Relaxed structures: Ag2InNiF8

One point defect at a time was put into Ag2InNiF8: Ag vacancy; In-on-Ag antisite. The perfect cell has 24 atoms. Its lattice was held, and the atoms relaxed.

Ag2InNiF8 (P2/m), spin-polarized, relaxed in rVV10:
{"group": "P2/m", "cell": {"a": 5.209, "b": 6.524, "c": 5.219, "beta": 91.24}, "sites": [["Ag", "2i", 0, 0.2307, 0], ["F", "2m", 0.2443, 0, 0.2412], ["F", "2n", 0.2165, 0.5, 0.2133], ["F", "4o", 0.323, 0.237, 0.674], ["In", "1h", 0.5, 0.5, 0.5], ["Ni", "1g", 0.5, 0, 0.5]]}

A neutral Ag vacancy in Ag2InNiF8 (P2/m), 24-atom cell, spin-polarized, relaxed in rVV10:
23
Lattice="-4.9475 0 -5.3586 5.4862 0 -5.0447 -0.2694 -6.5244 5.2017" pbc="T T T"
F 2.057 -1.557 -6.843
F -0.912 -0.03 -6.482
F -0.818 -3.207 -6.379
Ag 0.269 -1.635 -5.202
F 1.357 -3.207 -4.025
F -3.718 -0.034 -4.027
F 1.451 -0.03 -3.922
F -1.518 -1.557 -3.56
F -1.53 -5.013 -3.55
F 3.711 -1.505 -3.414
Ni -2.474 -6.515 -2.679
In -2.474 -3.315 -2.679
Ni -2.474 -0.035 -2.679
In 2.743 -3.279 -2.522
F -3.417 -5.013 -1.809
F 1.781 -5.045 -1.635
F 1.776 -1.505 -1.63
F -1.23 -0.034 -1.332
F -1.032 -3.186 -1.118
Ag 0 -4.975 0
Ag 0 -1.317 0
F 1.032 -3.186 1.118
F -1.781 -5.045 1.635

A neutral In-on-Ag antisite in Ag2InNiF8 (P2/m), 24-atom cell, spin-polarized, relaxed in rVV10:
24
Lattice="-4.9475 0 -5.3586 5.4862 0 -5.0447 -0.2694 -6.5244 5.2017" pbc="T T T"
F 2.257 -1.525 -6.66
F -0.601 -3.424 -6.393
In 0.269 -4.961 -5.202
Ag 0.269 -1.35 -5.202
F 1.212 -6.369 -3.968
F 1.139 -3.424 -4.011
F -1.558 -4.855 -3.928
F -1.718 -1.525 -3.744
F 3.483 -1.65 -3.626
In -2.474 -3.236 -2.679
Ni 2.743 -6.49 -2.522
In 2.743 -3.279 -2.522
Ni 2.743 -0.044 -2.522
F -0.854 -6.479 -1.705
F -0.742 -3.352 -1.609
F 1.909 -4.933 -1.511
F -3.39 -4.855 -1.431
F 2.003 -1.65 -1.418
Ag 0 -5.025 0
Ag 0 -1.784 0
F -1.909 -4.933 1.511
F 0.742 -3.352 1.609
F 0.854 -6.479 1.705
F -1.212 -6.369 3.968
